Relaxed structures: InAlSe3

One point defect at a time was put into InAlSe3: Al vacancy; In vacancy. The perfect cell has 30 atoms. Its lattice was held, and the atoms relaxed.

A neutral Al vacancy in InAlSe3 (R3c), 30-atom cell, relaxed in PBE (VASP):
29
Lattice="3.3683 5.834 0 3.3683 -5.834 0 0 0 -18.033" pbc="T T T"
Al 3.368 -1.945 -17.779
Se 4.233 0.12 -16.443
Se 1.356 2.108 -16.443
Se 4.516 3.605 -16.443
In 0 0 -15.468
Al 3.368 1.945 -14.765
Se 2.026 0.176 -13.464
Se 5.571 1.666 -13.464
Se 2.508 3.991 -13.464
In 3.368 -1.945 -12.471
Al 0 0 -11.746
Se 4.224 -3.777 -10.486
Se 1.353 -1.77 -10.486
Se 4.527 -0.287 -10.486
In 3.368 1.945 -9.502
Al 3.368 -1.945 -8.701
Se 2.443 0.106 -7.528
Se 5.423 2.063 -7.528
Se 2.239 3.665 -7.528
In 0 0 -6.217
Al 3.368 1.945 -5.871
Se 4.615 0.301 -4.432
Se 1.321 1.686 -4.432
Se 4.168 3.846 -4.432
In 3.368 -1.945 -3.533
Se 2.585 -3.751 -1.38
Se 5.324 -1.72 -1.38
Se 2.196 -0.363 -1.38
In 3.368 1.945 -0.524

A neutral In vacancy in InAlSe3 (R3c), 30-atom cell, relaxed in PBE (VASP):
29
Lattice="3.3683 5.834 0 3.3683 -5.834 0 0 0 -18.033" pbc="T T T"
Al 3.368 -1.945 -17.779
Se 4.227 0.112 -16.5
Se 1.351 2.117 -16.5
Se 4.526 3.605 -16.5
In 0 0 -15.464
Al 3.368 1.945 -14.74
Se 2.022 0.173 -13.468
Se 5.575 1.665 -13.468
Se 2.507 3.996 -13.468
In 3.368 -1.945 -12.393
Al 0 0 -11.693
Se 4.224 -3.789 -10.423
Se 1.343 -1.764 -10.423
Se 4.537 -0.281 -10.423
In 3.368 1.945 -9.314
Al 3.368 -1.945 -8.563
Se 2.42 0.098 -7.391
Se 5.442 2.047 -7.391
Se 2.243 3.689 -7.391
Al 3.368 1.945 -5.808
Se 4.746 0.125 -4.549
Se 1.103 1.661 -4.549
Se 4.255 4.048 -4.549
In 3.368 -1.945 -3.495
Al 0 0 -2.87
Se 2.517 -3.799 -1.48
Se 5.399 -1.755 -1.48
Se 2.188 -0.281 -1.48
In 3.368 1.945 -0.492
